Relaxed structures: Cu3TaS4

In Cu3TaS4, every Ta atom was replaced by As or Nb. Each began in the structure of Cu3TaS4, and the atoms and the lattice relaxed within its symmetry.

Cu3TaS4 (P-43m), relaxed in r2SCAN (VASP):
{"group": "P-43m", "cell": {"a": 5.495}, "sites": [["Cu", "3d", 0, 0, 0.5], ["S", "4e", 0.2424, 0.2424, 0.2424], ["Ta", "1a", 0, 0, 0]]}

Cu3TaS4 (P-43m), relaxed in TPSS (VASP):
{"group": "P-43m", "cell": {"a": 5.539}, "sites": [["Cu", "3d", 0, 0, 0.5], ["S", "4e", 0.2418, 0.2418, 0.2418], ["Ta", "1a", 0, 0, 0]]}

Cu3AsS4 (P-43m), relaxed in r2SCAN (VASP):
{"group": "P-43m", "cell": {"a": 5.657}, "sites": [["As", "1a", 0, 0, 0], ["Cu", "3d", 0, 0, 0.5], ["S", "4e", 0.2242, 0.2242, 0.2242]]}

Cu3AsS4 (P-43m), relaxed in PBE (GPAW):
{"group": "P-43m", "cell": {"a": 5.75}, "sites": [["As", "1a", 0, 0, 0], ["Cu", "3d", 0, 0, 0.5], ["S", "4e", 0.2231, 0.2231, 0.2231]]}

Cu3NbS4 (P-43m), relaxed in TPSS (VASP):
{"group": "P-43m", "cell": {"a": 5.531}, "sites": [["Cu", "3d", 0, 0, 0.5], ["Nb", "1a", 0, 0, 0], ["S", "4e", 0.2434, 0.2434, 0.2434]]}

Cu3AsS4 (P-43m), held on the lattice of Cu3TaS4, relaxed in r2SCAN (VASP):
{"group": "P-43m", "cell": {"a": 5.495}, "sites": [["As", "1a", 0, 0, 0], ["Cu", "3d", 0, 0, 0.5], ["S", "4e", 0.2341, 0.2341, 0.2341]]}

Cu3AsS4 (P-43m), held on the lattice of Cu3TaS4, relaxed in PBE (GPAW):
{"group": "P-43m", "cell": {"a": 5.567}, "sites": [["As", "1a", 0, 0, 0], ["Cu", "3d", 0, 0, 0.5], ["S", "4e", 0.237, 0.237, 0.237]]}
